Relaxed structures: FeNi9Zn2

One point defect at a time was put into FeNi9Zn2: Ni vacancy (site 1 of 4); Fe-on-Zn antisite. The perfect cell has 48 atoms. Its lattice was held, and the atoms relaxed.

A neutral Ni vacancy (site 1 of 4) in FeNi9Zn2 (P4/mmm), 48-atom cell, spin-polarized, relaxed in r2SCAN:
{"group": "I4/mmm", "cell": {"a": 7.06, "c": 21.091}, "sites": [["Fe", "8h", 0.2454, 0.2454, 0.5], ["Ni", "2a", 0, 0, 0], ["Ni", "4c", 0, 0.5, 0], ["Ni", "4e", 0, 0, 0.166], ["Ni", "4e", 0, 0, 0.3347], ["Ni", "8g", 0, 0.5, 0.165], ["Ni", "16n", 0, 0.2463, 0.4189], ["Ni", "16n", 0, 0.2498, 0.0811], ["Ni", "16n", 0, 0.2505, 0.2502], ["Zn", "16m", 0.2495, 0.2495, 0.1663]]}

A neutral Ni vacancy (site 1 of 4) in FeNi9Zn2 (P4/mmm), 48-atom cell, spin-polarized, relaxed in PBEsol:
{"group": "I4/mmm", "cell": {"a": 7.015, "c": 21.007}, "sites": [["Fe", "8h", 0.2469, 0.2469, 0.5], ["Ni", "2a", 0, 0, 0], ["Ni", "4c", 0, 0.5, 0], ["Ni", "4e", 0, 0, 0.1657], ["Ni", "4e", 0, 0, 0.3352], ["Ni", "8g", 0, 0.5, 0.1648], ["Ni", "16n", 0, 0.2456, 0.4202], ["Ni", "16n", 0, 0.2502, 0.0806], ["Ni", "16n", 0, 0.2504, 0.2502], ["Zn", "16m", 0.25, 0.25, 0.334]]}

A neutral Fe-on-Zn antisite in FeNi9Zn2 (P4/mmm), 48-atom cell, spin-polarized, relaxed in r2SCAN:
{"group": "I4mm", "cell": {"a": 7.06, "c": 21.091}, "sites": [["Fe", "2a", 0, 0, 0.1675], ["Fe", "2a", 0, 0, 0.4999], ["Fe", "2a", 0, 0, 0.9997], ["Fe", "4b", 0, 0.5, 0.4996], ["Ni", "8c", 0.2484, 0.2484, 0.166], ["Ni", "8c", 0.2497, 0.2497, 0.0002], ["Ni", "8c", 0.2499, 0.2499, 0.3338], ["Ni", "8d", 0, 0.2479, 0.0823], ["Ni", "8d", 0, 0.2487, 0.2497], ["Ni", "8d", 0, 0.25, 0.4183], ["Ni", "8d", 0, 0.25, 0.9183], ["Ni", "8d", 0, 0.2501, 0.7498], ["Ni", "8d", 0, 0.2507, 0.5816], ["Zn", "2a", 0, 0, 0.3335], ["Zn", "2a", 0, 0, 0.6664], ["Zn", "2a", 0, 0, 0.8334], ["Zn", "4b", 0, 0.5, 0.1666], ["Zn", "4b", 0, 0.5, 0.3334]]}

A neutral Fe-on-Zn antisite in FeNi9Zn2 (P4/mmm), 48-atom cell, spin-polarized, relaxed in PBEsol:
{"group": "I4mm", "cell": {"a": 7.015, "c": 21.007}, "sites": [["Fe", "2a", 0, 0, 0.1674], ["Fe", "2a", 0, 0, 0.5001], ["Fe", "2a", 0, 0, 0.9996], ["Fe", "4b", 0, 0.5, 0.4997], ["Ni", "8c", 0.2476, 0.2476, 0.1657], ["Ni", "8c", 0.2496, 0.2496, 0.0003], ["Ni", "8c", 0.2498, 0.2498, 0.334], ["Ni", "8d", 0, 0.2471, 0.082], ["Ni", "8d", 0, 0.2478, 0.2493], ["Ni", "8d", 0, 0.25, 0.419], ["Ni", "8d", 0, 0.2502, 0.9189], ["Ni", "8d", 0, 0.2503, 0.7497], ["Ni", "8d", 0, 0.2507, 0.5812], ["Zn", "2a", 0, 0, 0.3338], ["Zn", "2a", 0, 0, 0.6662], ["Zn", "2a", 0, 0, 0.8335], ["Zn", "4b", 0, 0.5, 0.1663], ["Zn", "4b", 0, 0.5, 0.3335]]}
